Relaxed structures: BP

Sheets with different numbers of (0001) layers were taken from layered BP, stacked as in the bulk. Each sheet stands free in vacuum, and its atoms and in-plane lattice relaxed.

BP (P63/mmc), relaxed in LDA (VASP):
{"group": "P6_3/mmc", "cell": {"a": 3.185, "c": 7.076}, "sites": [["B", "2b", 0, 0, 0.25], ["P", "2d", "1/3", "2/3", 0.75]]}

BP (P63/mmc), relaxed in vdW-DF-C09 (SIESTA):
{"group": "P6_3/mmc", "cell": {"a": 3.253, "c": 6.915}, "sites": [["B", "2b", 0, 0, 0.25], ["P", "2d", "1/3", "2/3", 0.75]]}

A sheet of BP (P63/mmc), 2 layers, relaxed in r2SCAN+rVV10 (our DFT code):
4
Lattice="3.2023 0 0 -1.6011 2.7732 0 0 0 16.6863" pbc="T T F"
B 0 0 6.497
P 0 1.849 6.496
B 0 0 10.189
P 1.601 0.924 10.19

A sheet of BP (P63/mmc), 2 layers, relaxed in LDA (VASP):
4
Lattice="3.1842 0 0 -1.5921 2.7576 0 0 0 16.6863" pbc="T T F"
B 0 0 6.589
P 0 1.838 6.589
B 0 0 10.098
P 1.592 0.919 10.097

A sheet of BP (P63/mmc), 2 layers, relaxed in vdW-DF-C09 (SIESTA):
4
Lattice="3.2552 0 0 -1.6276 2.819 0 0 0 16.6863" pbc="T T F"
B 0 0 6.642
P 0 1.879 6.609
B 0 0 10.044
P 1.628 0.94 10.077

A sheet of BP (P63/mmc), 3 layers, relaxed in r2SCAN+rVV10 (our DFT code):
6
Lattice="3.2023 0 0 -1.6011 2.7732 0 0 0 20.3726" pbc="T T F"
B 0 0 6.5
P 0 1.849 6.5
B 0 0 10.186
P 1.601 0.924 10.186
B 0 0 13.872
P 0 1.849 13.873

A sheet of BP (P63/mmc), 3 layers, relaxed in rVV10 (our DFT code):
6
Lattice="3.2183 0 0 -1.6092 2.7872 0 0 0 20.3726" pbc="T T F"
B 0 0 6.459
P 0 1.858 6.46
B 0 0 10.186
P 1.609 0.929 10.186
B 0 0 13.914
P 0 1.858 13.913

A sheet of BP (P63/mmc), 3 layers, relaxed in LDA (VASP):
6
Lattice="3.1845 0 0 -1.5922 2.7578 0 0 0 20.3726" pbc="T T F"
B 0 0 6.657
P 0 1.839 6.659
B 0 0 10.186
P 1.592 0.919 10.186
B 0 0 13.715
P 0 1.839 13.714

A sheet of BP (P63/mmc), 3 layers, relaxed in vdW-DF-C09 (SIESTA):
6
Lattice="3.2549 0 0 -1.6274 2.8188 0 0 0 20.3726" pbc="T T F"
P 0 1.879 6.728
B 0 0 6.752
B 0 0 10.186
P 1.627 0.94 10.186
B 0 0 13.621
P 0 1.879 13.645
